Relaxed structures: Ag5In2Sn2

Films of Ag5In2Sn2 with (010) faces were cut to different thicknesses. Each has the bulk's composition, and bare surfaces. Indices refer to the conventional cell of the ordered crystal (P-1). The in-plane lattice was held at the bulk's, and all atoms relaxed.

Ag5In2Sn2 (P-1), relaxed in r2SCAN:
{"group": "P-1", "cell": {"a": 3.126, "b": 5.438, "c": 11.73, "alpha": 101.26, "beta": 90.69, "gamma": 106.56}, "sites": [["Ag", "1a", 0, 0, 0], ["Ag", "2i", 0.1399, 0.2798, 0.4363], ["Ag", "2i", 0.3118, 0.6152, 0.0995], ["In", "2i", 0.3844, 0.78, 0.7947], ["Sn", "2i", 0.3836, 0.7774, 0.3493]]}

The (010) surface of Ag5In2Sn2 (P-1), 5.1 Å film, relaxed in PBEsol:
9
Lattice="11.5046 0.0012 0 -0.0256 3.0973 0 0 0 16.8209" pbc="T T F"
Ag 10.844 3.06 6.781
Sn 8.103 0.01 6.861
In 3.245 3.078 7.25
Ag 5.683 1.536 7.379
Ag 1.05 1.537 8.41
Ag 7.922 1.541 9.442
In 10.335 3.096 9.57
Ag 2.762 0.016 10.039
Sn 5.502 3.067 9.96

The (010) surface of Ag5In2Sn2 (P-1), 5.1 Å film, relaxed in r2SCAN:
9
Lattice="11.7155 -0.008 0 -0.0285 3.1242 0 0 0 16.8209" pbc="T T F"
Sn 8.255 0.004 6.835
Ag 11.031 3.075 6.778
In 3.323 3.097 7.242
Ag 5.801 1.543 7.38
Ag 1.068 1.55 8.41
Ag 8.051 1.549 9.441
In 10.529 -0.005 9.579
Ag 2.821 0.017 10.043
Sn 5.597 3.088 9.986

The (010) surface of Ag5In2Sn2 (P-1), 10.2 Å film, relaxed in PBEsol:
18
Lattice="11.5046 0.0012 0 -0.0256 3.0973 0 0 0 21.8963" pbc="T T F"
Ag 10.869 3.044 6.871
Ag 5.651 1.539 7
Sn 8.123 0.014 7.124
In 3.157 3.074 7.242
Ag 1.107 1.517 8.475
Sn 5.375 3.074 9.532
In 10.384 3.076 9.64
Ag 7.882 1.537 9.748
Ag 2.623 3.085 10.363
Ag 0.528 1.527 11.533
Ag 6.774 3.076 12.148
In 4.272 1.538 12.257
Sn 9.281 1.539 12.364
Ag 2.044 3.096 13.421
In -0.006 1.538 14.654
Sn 6.558 1.502 14.773
Ag 9.005 3.075 14.896
Ag 3.787 1.57 15.025

The (010) surface of Ag5In2Sn2 (P-1), 10.2 Å film, relaxed in r2SCAN:
18
Lattice="11.7155 -0.008 0 -0.0285 3.1242 0 0 0 21.8963" pbc="T T F"
Ag 11.071 3.054 6.821
Ag 5.788 1.54 6.987
Sn 8.288 -0.001 7.059
In 3.268 3.089 7.264
Ag 1.139 1.522 8.436
Sn 5.477 3.089 9.572
In 10.562 3.092 9.598
Ag 8.02 1.54 9.698
Ag 2.667 3.11 10.373
Ag 0.539 1.54 11.523
Ag 6.901 3.102 12.198
In 4.358 1.55 12.298
Sn 9.444 1.553 12.325
Ag 2.095 0.004 13.46
In 11.653 1.553 14.633
Sn 6.662 1.519 14.837
Ag 9.133 3.102 14.909
Ag 3.849 1.588 15.075

The (010) surface of Ag5In2Sn2 (P-1), 15.2 Å film, relaxed in PBEsol:
27
Lattice="11.5046 0.0012 0 -0.0256 3.0973 0 0 0 26.9717" pbc="T T F"
Sn 7.988 0.008 6.949
Ag 5.524 1.534 6.914
Ag 10.749 3.038 6.952
In 3.032 3.072 7.269
Ag 1.012 1.513 8.56
Sn 5.268 3.072 9.47
Ag 7.803 1.536 9.557
In 10.28 3.075 9.717
Ag 2.574 3.079 10.428
Ag 0.495 1.518 11.603
Ag 6.805 3.078 11.874
In 4.261 1.537 12.351
Sn 9.252 1.545 12.465
Ag 2.101 3.075 13.486
Sn 6.48 1.509 14.506
In 11.471 1.517 14.621
Ag 8.902 3.073 15.098
Ag 3.733 1.534 15.369
Ag 1.628 3.071 16.543
In 5.426 3.076 17.255
Ag 7.929 1.518 17.415
Sn 10.439 3.079 17.502
Ag 3.215 1.54 18.412
In 1.169 3.077 19.703
Ag 4.983 0.015 20.019
Sn 7.744 3.045 20.023
Ag 10.208 1.52 20.058

The (010) surface of Ag5In2Sn2 (P-1), 15.2 Å film, relaxed in r2SCAN:
27
Lattice="11.7155 -0.008 0 -0.0285 3.1242 0 0 0 26.9717" pbc="T T F"
Sn 8.15 -0.005 6.838
Ag 5.664 1.534 6.866
Ag 10.943 3.043 6.887
In 3.144 3.085 7.255
Ag 1.048 1.512 8.498
Ag 7.947 1.539 9.468
Sn 5.373 3.087 9.474
In 10.459 3.087 9.661
Ag 2.63 3.1 10.417
Ag 0.512 1.526 11.561
Ag 6.965 3.096 11.854
In 4.365 1.546 12.387
Sn 9.431 1.55 12.432
Ag 2.137 3.1 13.486
Sn 6.587 1.518 14.54
In 11.653 1.522 14.585
Ag 9.024 3.095 15.118
Ag 3.79 1.549 15.411
Ag 1.644 3.1 16.555
In 5.53 3.104 17.311
Ag 8.071 1.529 17.504
Sn 10.616 3.105 17.498
Ag 3.255 1.563 18.473
In 1.13 3.115 19.716
Ag 5.075 0.024 20.084
Ag 10.354 1.534 20.106
Sn 7.867 3.073 20.133

The (010) surface of Ag5In2Sn2 (P-1), 20.3 Å film, relaxed in PBEsol:
36
Lattice="11.5046 0.0012 0 -0.0256 3.0973 0 0 0 32.0471" pbc="T T F"
Ag 5.578 1.526 6.925
Ag 10.822 3.035 6.911
Sn 8.035 3.094 7.083
In 3.095 3.065 7.197
Ag 1.084 1.507 8.504
Sn 5.308 3.063 9.479
Ag 7.86 1.526 9.674
In 10.379 3.063 9.688
Ag 2.599 3.072 10.379
Ag 0.552 1.51 11.611
Ag 6.792 3.065 11.955
In 4.223 1.532 12.317
Sn 9.283 1.528 12.389
Ag 2.115 3.069 13.523
Sn 6.389 1.505 14.538
In 11.488 1.512 14.643
Ag 8.903 3.071 14.923
Ag 3.685 1.529 15.434
Ag 1.593 3.061 16.613
Ag 7.88 1.52 17.124
In 5.295 3.079 17.405
Sn 10.394 3.086 17.509
Ag 3.162 1.521 18.524
In 1.054 3.058 19.73
Sn 7.5 3.063 19.658
Ag 9.99 1.526 20.093
Ag 4.726 3.08 20.436
Ag 2.678 1.518 21.668
In 6.403 1.528 22.359
Ag 8.922 3.065 22.373
Sn 11.475 1.528 22.568
Ag 4.194 3.083 23.544
In 2.183 1.525 24.85
Sn 8.748 1.497 24.964
Ag 5.96 1.556 25.136
Ag 11.205 3.065 25.122

The (010) surface of Ag5In2Sn2 (P-1), 20.3 Å film, relaxed in r2SCAN:
36
Lattice="11.7155 -0.008 0 -0.0285 3.1242 0 0 0 32.0471" pbc="T T F"
Ag 11.037 3.047 6.812
Ag 5.723 1.526 6.87
Sn 8.206 3.104 6.978
In 3.213 3.08 7.173
Ag 1.126 1.512 8.424
Sn 5.42 3.074 9.476
Ag 8.009 1.527 9.588
In 10.563 3.075 9.597
Ag 2.663 3.093 10.347
Ag 0.575 1.518 11.542
Ag 6.956 3.083 11.94
In 4.331 1.543 12.333
Sn 9.474 1.533 12.323
Ag 2.156 3.093 13.503
Sn 6.498 1.51 14.562
In 11.672 1.514 14.58
Ag 9.038 3.091 14.896
Ag 3.755 1.54 15.46
Ag 1.616 3.085 16.587
Ag 8.048 1.527 17.151
In 5.414 3.104 17.467
Sn 10.588 3.108 17.485
Ag 3.214 1.532 18.544
In 1.04 3.082 19.714
Sn 7.612 3.085 19.724
Ag 10.13 1.535 20.107
Ag 4.796 3.108 20.506
Ag 2.708 1.533 21.7
In 6.524 1.543 22.451
Ag 9.078 3.09 22.459
Sn 11.667 1.543 22.571
Ag 4.245 3.114 23.623
In 2.158 1.545 24.874
Sn 8.881 1.514 25.069
Ag 6.049 1.57 25.235
Ag 11.364 3.091 25.177
